Computed properties of Mn3FePb2F12 (C2)

Mn3FePb2F12 was derived from Mn2SnF6 (P-31m) by replacing 25% of the Mn by Fe in an ordered pattern, then replacing Sn by Pb.

Structure relaxed by r2SCAN in our DFT code. Relaxed separately: the hybrid HSE06 (our DFT code) and PBEsol (our DFT code).

Computing times, on virtual CPUs of a shared AMD EPYC server
Method | k-points | One run
r2SCAN (our DFT code) | 4×3×3 | 3.5 min on 1 CPU
r2SCAN (GPAW) | 4×3×3 | not given
PBEsol (our DFT code) | 4×3×3 | 2.3 min on 1 CPU
SCAN+rVV10 (VASP) | 4×3×3 | not given
r2SCAN+rVV10 (our DFT code) | 4×3×3 | 55 s on 2 CPUs
HSE06 (our DFT code) | 4×3×3 | 2.6 min on 4 CPUs
PBE0 (our DFT code) | 2×2×2 | 1.7 min on 2 CPUs
PBEsol+DMFT (w2dynamics) | 8×6×6 | not given
One run is the wall time to compute the 18-atom cell from scratch, at fixed geometry with those k-points, plus any analysis of its bands, orbitals and charges, which differs between methods. DMFT's k-points and times are for primitive cells, which can have fewer atoms, and one run covers its bands and all the iterations of its loop.

Spin-orbit coupling is left out of the properties listed below, though the crystal holds Pb. The formation energy's elemental references include antiferromagnetic fcc Mn. Bulk Mn3FePb2F12 was computed with parallel spins. At its relaxed geometry under PBEsol, the lower of two antiparallel starts ends within 15 meV per magnetic atom, so the true order is left open. A review of the runs doubts the band gap from HSE06 (our DFT code), as the k-points may have missed a band edge, or a crossing of bands.

Property | r2SCAN | HSE06 | PBEsol
Band gap (eV) | 1.15 | 3.48 | 0.14
Formation energy (eV/atom) | −2.673 | −2.677 | −2.183
Spin moment per atom (μB) | 1.06 | 1.06 | 1.06
Volume per atom (Å³) | 15.31 | 15.62 | 15.18

In r2SCAN the valence edge is mainly Fe d; the conduction edge is mainly Fe d. Dynamical mean-field theory (PBEsol+DMFT in w2dynamics; U = 7.2 eV and J = 0.82 eV on Fe d; U = 6.8 eV and J = 0.76 eV on Mn d; a static U of 12 eV on F p) describes the paramagnet at 600 K. Such results depend on U and J, and a gap is typically 0.6 eV off. The paramagnet is an insulator, whose states are 97% Fe and Mn d just below the gap and 6% just above. It has a gap of about 4.3 eV and unscreened d moments of up to 4.9 μB.

At 0 K, PBEsol finds it unstable, with imaginary vibration at the zone centre (down to 173i cm⁻¹).

{"space_group": "C2 (No. 5)", "abc_angstrom": [11.795, 9.524, 5.555], "angles": [90, 118, 90], "sites": [["F", "4c", 0.3919, 0.498, 0.531], ["F", "4c", 0.3925, 0.007, 0.0359], ["F", "4c", 0.3905, 0.3113, 0.071], ["F", "4c", 0.1092, 0.3221, 0.4281], ["F", "4c", 0.3916, 0.6836, 0.0724], ["F", "4c", 0.39, 0.1757, 0.5715], ["Fe", "2a", 0, 0.6689, 0], ["Mn", "2b", 0, 0.1672, 0.5], ["Mn", "2b", 0, 0.8285, 0.5], ["Mn", "2a", 0, 0.3384, 0], ["Pb", "4c", 0.2496, 0.0008, 0.2502]]}